Relaxed structures: PdCoO2

In PdCoO2, one O atom in 14 was replaced by C, Si or As. All runs used one cell of 28 atoms, in which the atoms and the lattice relaxed.

C substituting for O in PdCoO2 (R-3m), 1 in 14, spin-polarized, relaxed in r2SCAN:
{"group": "R3", "cell": {"a": 7.463, "c": 17.846}, "sites": [["C", "3a", 0, 0, 0.7479], ["Co", "3a", 0, 0, 0.144], ["Co", "9b", 0.045, 0.2259, 0.8085], ["Co", "9b", 0.1436, 0.7155, 0.1426], ["O", "3a", 0, 0, 0.5281], ["O", "9b", 0.0488, 0.2398, 0.4221], ["O", "9b", 0.0516, 0.238, 0.1977], ["O", "9b", 0.142, 0.7147, 0.5315], ["O", "9b", 0.1436, 0.7162, 0.7561], ["Pd", "3a", 0, 0, 0.6438], ["Pd", "9b", 0.0508, 0.2385, 0.3096], ["Pd", "9b", 0.1436, 0.7148, 0.6439]]}

C substituting for O in PdCoO2 (R-3m), 1 in 14, spin-polarized, relaxed in PBEsol:
{"group": "R3", "cell": {"a": 7.43, "c": 17.74}, "sites": [["C", "3a", 0, 0, 0.2517], ["Co", "3a", 0, 0, 0.8559], ["Co", "9b", 0.0491, 0.8103, 0.5241], ["Co", "9b", 0.1535, 0.4422, 0.8585], ["O", "3a", 0, 0, 0.472], ["O", "9b", 0.0481, 0.8083, 0.135], ["O", "9b", 0.05, 0.8106, 0.9106], ["O", "9b", 0.1422, 0.4266, 0.2446], ["O", "9b", 0.1472, 0.4287, 0.4688], ["Pd", "3a", 0, 0, 0.3565], ["Pd", "9b", 0.0482, 0.8103, 0.0228], ["Pd", "9b", 0.146, 0.4282, 0.357]]}

C substituting for O in PdCoO2 (R-3m), 1 in 14, spin-polarized, relaxed in HSE06:
{"group": "R3", "cell": {"a": 7.47, "c": 17.717}, "sites": [["C", "3a", 0, 0, 0.2552], ["Co", "3a", 0, 0, 0.8563], ["Co", "9b", 0.0484, 0.81, 0.5242], ["Co", "9b", 0.1494, 0.437, 0.8565], ["O", "3a", 0, 0, 0.4726], ["O", "9b", 0.048, 0.8088, 0.135], ["O", "9b", 0.0497, 0.81, 0.9105], ["O", "9b", 0.1422, 0.4264, 0.2446], ["O", "9b", 0.146, 0.4284, 0.4691], ["Pd", "3a", 0, 0, 0.3576], ["Pd", "9b", 0.0487, 0.8102, 0.0226], ["Pd", "9b", 0.1443, 0.4278, 0.357]]}

Si substituting for O in PdCoO2 (R-3m), 1 in 14, spin-polarized, relaxed in r2SCAN:
{"group": "R3", "cell": {"a": 7.495, "c": 18.309}, "sites": [["Co", "3a", 0, 0, 0.854], ["Co", "9b", 0.0479, 0.807, 0.5259], ["Co", "9b", 0.1466, 0.434, 0.8514], ["O", "3a", 0, 0, 0.483], ["O", "9b", 0.0488, 0.8075, 0.1322], ["O", "9b", 0.0547, 0.8154, 0.9083], ["O", "9b", 0.1389, 0.4235, 0.2448], ["O", "9b", 0.154, 0.4277, 0.4673], ["Pd", "3a", 0, 0, 0.376], ["Pd", "9b", 0.0507, 0.8118, 0.021], ["Pd", "9b", 0.1477, 0.4266, 0.3566], ["Si", "3a", 0, 0, 0.2644]]}

Si substituting for O in PdCoO2 (R-3m), 1 in 14, spin-polarized, relaxed in PBEsol:
{"group": "R3", "cell": {"a": 7.446, "c": 18.243}, "sites": [["Co", "3a", 0, 0, 0.4255], ["Co", "9b", 0.0482, 0.8067, 0.0975], ["Co", "9b", 0.1481, 0.4362, 0.4223], ["O", "3a", 0, 0, 0.0551], ["O", "9b", 0.0482, 0.8072, 0.7031], ["O", "9b", 0.0557, 0.816, 0.4797], ["O", "9b", 0.1386, 0.4228, 0.8164], ["O", "9b", 0.1524, 0.4277, 0.039], ["Pd", "3a", 0, 0, 0.9486], ["Pd", "9b", 0.0509, 0.8114, 0.5921], ["Pd", "9b", 0.1467, 0.426, 0.9282], ["Si", "3a", 0, 0, 0.8363]]}

Si substituting for O in PdCoO2 (R-3m), 1 in 14, spin-polarized, relaxed in HSE06:
{"group": "R3", "cell": {"a": 7.511, "c": 18.137}, "sites": [["Co", "3a", 0, 0, 0.1458], ["Co", "9b", 0.0467, 0.236, 0.8161], ["Co", "9b", 0.1397, 0.714, 0.1407], ["O", "3a", 0, 0, 0.5163], ["O", "9b", 0.0498, 0.2443, 0.4216], ["O", "9b", 0.0619, 0.2386, 0.1997], ["O", "9b", 0.1405, 0.716, 0.5346], ["O", "9b", 0.1479, 0.7218, 0.7579], ["Pd", "3a", 0, 0, 0.6238], ["Pd", "9b", 0.0557, 0.2407, 0.3101], ["Pd", "9b", 0.1446, 0.7181, 0.6456], ["Si", "3a", 0, 0, 0.7356]]}

As substituting for O in PdCoO2 (R-3m), 1 in 14, relaxed in r2SCAN:
{"group": "R3", "cell": {"a": 7.573, "c": 18.16}, "sites": [["As", "3a", 0, 0, 0.2565], ["Co", "3a", 0, 0, 0.8537], ["Co", "9b", 0.0441, 0.8044, 0.5254], ["Co", "9b", 0.1326, 0.4164, 0.8529], ["O", "3a", 0, 0, 0.4818], ["O", "9b", 0.0488, 0.8099, 0.1349], ["O", "9b", 0.0517, 0.8182, 0.9087], ["O", "9b", 0.1383, 0.4298, 0.2441], ["O", "9b", 0.1589, 0.4277, 0.466], ["Pd", "3a", 0, 0, 0.375], ["Pd", "9b", 0.0508, 0.8133, 0.0228], ["Pd", "9b", 0.15, 0.4278, 0.356]]}

As substituting for O in PdCoO2 (R-3m), 1 in 14, relaxed in PBEsol:
{"group": "R3", "cell": {"a": 7.523, "c": 18.098}, "sites": [["As", "3a", 0, 0, 0.1706], ["Co", "3a", 0, 0, 0.5749], ["Co", "9b", 0.0488, 0.2477, 0.2429], ["Co", "9b", 0.1375, 0.7114, 0.5696], ["O", "3a", 0, 0, 0.946], ["O", "9b", 0.0426, 0.238, 0.851], ["O", "9b", 0.0638, 0.2386, 0.6292], ["O", "9b", 0.1432, 0.7149, 0.9608], ["O", "9b", 0.1518, 0.7196, 0.1866], ["Pd", "3a", 0, 0, 0.0522], ["Pd", "9b", 0.0557, 0.2394, 0.7392], ["Pd", "9b", 0.1463, 0.7175, 0.0728]]}

As substituting for O in PdCoO2 (R-3m), 1 in 14, relaxed in HSE06:
{"group": "R3", "cell": {"a": 7.599, "c": 17.955}, "sites": [["As", "3a", 0, 0, 0.2544], ["Co", "3a", 0, 0, 0.854], ["Co", "9b", 0.0433, 0.804, 0.5256], ["Co", "9b", 0.1299, 0.4129, 0.853], ["O", "3a", 0, 0, 0.4823], ["O", "9b", 0.0497, 0.8097, 0.1349], ["O", "9b", 0.051, 0.8178, 0.9094], ["O", "9b", 0.1386, 0.4305, 0.2444], ["O", "9b", 0.1619, 0.4279, 0.4656], ["Pd", "3a", 0, 0, 0.3745], ["Pd", "9b", 0.0516, 0.8132, 0.0229], ["Pd", "9b", 0.1505, 0.4278, 0.3558]]}
